Relaxed structures: Ga5PAs3Sb

In Ga5PAs3Sb, one Sb atom in 5 was replaced by S or Sn. All runs used one cell of 50 atoms, in which the atoms and the lattice relaxed.

Ga5PAs3Sb (Cm), relaxed in PBEsol:
{"group": "Cm", "cell": {"a": 13.356, "b": 4.033, "c": 9.878, "beta": 119.47}, "sites": [["As", "2a", 0.2041, 0, 0.5612], ["As", "2a", 0.2957, 0.5, 0.9455], ["As", "2a", 0.4049, 0, 0.3571], ["Ga", "2a", 0.1045, 0.5, 0.4147], ["Ga", "2a", 0.1922, 0, 0.802], ["Ga", "2a", 0.3122, 0.5, 0.2038], ["Ga", "2a", 0.4024, 0, 0.6045], ["Ga", "2a", 0.4886, 0.5, 0.9741], ["P", "2a", 0.496, 0.5, 0.7406], ["Sb", "2a", 0.0994, 0.5, 0.1464]]}

S substituting for Sb in Ga5PAs3Sb (Cm), 1 in 5, relaxed in r2SCAN:
50
Lattice="4.8503 0 -8.6103 -8.5094 0 -8.6223 -6.6799 10.0859 -0.006" pbc="T T T"
Sb -9.714 8.125 -15.962
Ga -7.162 4.039 -15.479
As -6.62 2.017 -14.2
As -6.667 6.041 -14.143
Ga -4.222 2.017 -13.734
Ga -4.281 6.064 -13.653
Ga -10.961 8.056 -13.659
As -3.637 0.005 -12.441
As -3.637 4.03 -12.441
As -10.346 6.031 -12.416
Ga -7.867 2.017 -12.052
Ga -1.21 4.039 -12.009
Ga -7.905 6.038 -12.002
Ga -7.89 10.082 -12.015
P -0.648 2.017 -10.833
P -7.303 3.997 -10.824
P -7.289 8.067 -10.846
Ga -4.971 0.01 -10.352
Ga -4.971 4.025 -10.352
Ga 1.691 2.017 -10.328
Ga -4.953 8.082 -10.318
As 2.411 0.036 -9.062
As -4.344 2.017 -9.084
As -4.292 6.05 -9.101
As -10.972 8.07 -9.107
Ga -1.883 2.017 -8.808
Ga -8.506 3.932 -8.78
Ga -1.857 6.097 -8.842
Ga -8.537 8.023 -8.848
S -7.885 2.017 -7.387
Sb -1.217 4.063 -7.36
Sb -7.897 10.058 -7.366
Sb -7.885 5.996 -7.345
Ga -5.43 2.017 -6.878
Ga -5.32 6.062 -6.864
Ga -11.999 8.058 -6.87
Ga -5.333 10.081 -6.863
As -4.879 0.01 -5.559
As -4.879 4.024 -5.559
As -4.837 8.079 -5.526
Ga -2.469 0.022 -5.064
Ga -2.469 4.012 -5.064
As -1.817 2.017 -3.796
As -8.517 8.089 -3.8
Ga -6.075 8.082 -3.386
P 1.206 0.037 -2.202
P -5.46 6.053 -2.229
Ga -3.123 6.038 -1.702
As -2.439 3.998 -0.452
Ga 0.004 0.102 -0.158

S substituting for Sb in Ga5PAs3Sb (Cm), 1 in 5, relaxed in PBEsol:
50
Lattice="4.8395 0 -8.5922 -8.4912 0 -8.6046 -6.6653 10.0636 -0.0062" pbc="T T T"
Sb -9.692 8.105 -15.928
Ga -7.147 4.031 -15.447
As -6.607 2.013 -14.171
As -6.654 6.027 -14.11
Ga -4.207 2.013 -13.717
Ga -4.271 6.053 -13.623
Ga -10.936 8.036 -13.629
As -3.627 0.005 -12.417
As -3.627 4.021 -12.417
As -10.325 6.014 -12.389
Ga -7.848 2.013 -12.025
Ga -1.207 4.03 -11.981
Ga -7.889 6.023 -11.973
Ga -7.872 10.059 -11.987
P -0.649 2.013 -10.811
P -7.289 3.988 -10.802
P -7.272 8.048 -10.826
Ga -4.963 0.012 -10.334
Ga 1.682 2.013 -10.306
Ga -4.963 4.014 -10.334
Ga -4.944 8.065 -10.294
As -4.335 2.013 -9.066
As -4.284 6.034 -9.085
As -10.949 8.055 -9.091
As 2.406 0.037 -9.043
Ga -1.879 2.013 -8.79
Ga -8.484 3.92 -8.758
Ga -1.854 6.087 -8.83
Ga -8.519 8.002 -8.836
S -7.867 2.013 -7.367
Sb -7.881 10.032 -7.353
Sb -1.215 4.057 -7.347
Sb -7.866 5.985 -7.329
Ga -5.426 2.013 -6.865
Ga -11.97 8.039 -6.855
Ga -5.305 6.05 -6.849
Ga -5.321 10.058 -6.848
As -4.872 0.01 -5.547
As -4.872 4.015 -5.547
As -4.828 8.062 -5.512
Ga -2.464 0.026 -5.055
Ga -2.464 4 -5.055
As -1.81 2.013 -3.784
As -8.499 8.075 -3.79
Ga -6.063 8.066 -3.374
P 1.203 0.037 -2.198
P -5.446 6.041 -2.228
Ga -3.118 6.024 -1.696
As -2.433 3.989 -0.451
Ga 0.007 0.105 -0.154

Sn substituting for Sb in Ga5PAs3Sb (Cm), 1 in 5, relaxed in r2SCAN:
50
Lattice="4.8649 0 -8.6696 -8.5607 0 -8.6962 -6.7128 10.0008 -0.0133" pbc="T T T"
Sb -9.781 8.058 -16.095
Ga -7.202 3.995 -15.61
As -6.707 2 -14.266
As -6.706 6.001 -14.276
Ga -4.305 2 -13.79
Ga -4.316 5.985 -13.762
Ga -11.029 8.016 -13.775
As -3.696 0.008 -12.475
As -3.696 3.992 -12.475
As -10.392 6.01 -12.506
Ga -7.947 2 -12.148
Ga -1.245 4.004 -12.125
Ga -7.945 6 -12.142
Ga -7.957 9.997 -12.139
P -7.344 4.002 -10.956
P -0.639 2 -10.935
P -7.354 7.994 -10.94
Ga -5.009 0.005 -10.401
Ga 1.689 2 -10.407
Ga -5.009 3.995 -10.401
Ga -5.02 7.994 -10.418
As -11.04 7.997 -9.157
As -4.334 9.997 -9.168
As -4.314 2 -9.135
As -4.327 6.004 -9.144
Ga -8.61 3.927 -8.971
Ga -1.882 2 -8.932
Ga -1.886 6.028 -8.918
Ga -8.599 7.973 -8.931
Sn -7.918 2 -7.37
Sb -1.218 4.011 -7.395
Sb -7.933 5.944 -7.412
Sb -7.931 9.99 -7.409
Ga 1.358 0.005 -6.914
Ga -5.388 2 -6.918
Ga -5.356 5.989 -6.912
Ga -12.069 8.012 -6.925
As -4.842 0.005 -5.576
As -4.842 3.995 -5.576
As -4.858 8 -5.593
Ga -2.463 4.007 -5.074
Ga -9.176 9.994 -5.087
As -1.835 2 -3.807
As -8.544 7.991 -3.823
Ga -6.097 8.001 -3.459
P -5.507 6.007 -2.257
P -5.496 9.999 -2.273
Ga -3.172 6.007 -1.736
As -2.486 4.004 -0.485
Ga -0.049 0.073 -0.275

Sn substituting for Sb in Ga5PAs3Sb (Cm), 1 in 5, relaxed in PBEsol:
50
Lattice="4.8528 0 -8.6567 -8.5457 0 -8.6868 -6.6993 9.9683 -0.015" pbc="T T T"
Sb -9.766 8.04 -16.077
Ga -7.19 3.983 -15.593
As -6.698 5.982 -14.257
As -6.699 1.994 -14.249
Ga -4.301 1.994 -13.769
Ga -11.009 7.991 -13.761
Ga -4.31 5.965 -13.746
As -3.692 0.009 -12.456
As -3.692 3.979 -12.456
As -10.373 5.992 -12.49
Ga -7.934 1.994 -12.133
Ga -1.246 3.992 -12.108
Ga -7.932 5.981 -12.126
Ga -7.946 9.964 -12.123
P -0.64 1.994 -10.925
P -7.329 3.989 -10.947
P -7.342 7.968 -10.929
Ga -5.005 0.005 -10.386
Ga 1.677 1.994 -10.392
Ga -5.005 3.983 -10.386
Ga -5.017 7.967 -10.407
As -4.328 9.964 -9.157
As -4.307 1.994 -9.122
As -4.321 5.985 -9.131
As -11.02 7.97 -9.146
Ga -8.595 3.907 -8.97
Ga -1.878 1.994 -8.925
Ga -1.883 6.013 -8.909
Ga -8.583 7.943 -8.924
Sn -7.902 1.994 -7.358
Sb -1.218 3.999 -7.385
Sb -7.919 5.916 -7.406
Sb -7.917 9.957 -7.4
Ga 1.355 0.004 -6.906
Ga -5.374 1.994 -6.909
Ga -5.347 5.969 -6.904
Ga -12.046 7.987 -6.919
As -4.834 0.006 -5.567
As -4.834 3.981 -5.567
As -4.852 7.974 -5.585
Ga -2.458 3.994 -5.067
Ga -9.157 9.961 -5.082
As -1.831 1.994 -3.798
As -8.527 7.964 -3.818
Ga -6.086 7.974 -3.455
P -5.496 5.987 -2.257
P -5.482 9.967 -2.275
Ga -3.17 5.989 -1.735
As -2.482 3.992 -0.485
Ga -0.049 0.08 -0.283
